Computed properties of In2Ga2SbAs3 (C2)

In2Ga2SbAs3 was built from InGaAs2 (I-42d) by replacing 25% of the As by Sb in an ordered pattern.

Structure relaxed by r2SCAN in our DFT code. Relaxed separately: the hybrid HSE06 (our DFT code) and PBEsol (our DFT code).

Computing times, on virtual CPUs of a shared AMD EPYC server
Method | k-points | One run
r2SCAN (our DFT code) | 6×6×6 | 2.7 min on 1 CPU
PBEsol (our DFT code) | 6×6×6 | 1.7 min on 1 CPU
PBE0 (VASP) | 3×3×3 | not given
HSE06 (our DFT code) | 3×3×3 | 90 s on 1 CPU
One run is the wall time to compute the 8-atom cell from scratch, at fixed geometry with those k-points, plus any analysis of its bands, orbitals and charges, which differs between methods. Semilocal runs correct the energies, forces and stresses of HSE06 (our DFT code) for a coarse k-mesh, and a single run's time leaves them out.

Spin-orbit coupling is left out of the properties listed below, though the crystal holds Sb. The HSE06 k-mesh is coarse, which can put its gap about 0.05 eV off.

Property | r2SCAN | HSE06 | PBEsol
Band gap (eV) | 0.23 | 0.54 | 0.00
Formation energy (eV/atom) | −0.355 | −0.347 | −0.198
Volume per atom (Å³) | 26.97 | 27.04 | 26.72
Bulk modulus (GPa) | n/a | n/a | 57

The r2SCAN gap is so narrow that the bands may be crossed or inverted. PBE0 typically makes a semiconductor's gap 0.5 eV too wide. The hybrid PBE0 in the program VASP disagrees on the band gap, giving 1.10 eV.

At 0 K, r2SCAN finds no imaginary vibration at the zone centre. Its r2SCAN energy of mixing from InGaAs2 and InGaSb2 in the I-42d structure is +16 meV/atom.

The crystal is monoclinic (C2). Its primitive cell in extended XYZ format, in Å:
8
Lattice="-3.0292 3.0071 5.9711 2.9884 -3.0071 5.9506 3.0292 3.0071 -5.9711" pbc="T T T"
Ga 3.072 -0.064 2.914
Ga 2.936 2.943 0.046
Sb 1.489 1.349 4.466
As 4.36 1.498 1.476
As 1.509 1.651 -1.495
As -1.382 1.498 7.455
In -0.073 3.081 2.937
In 0.063 0.073 0.044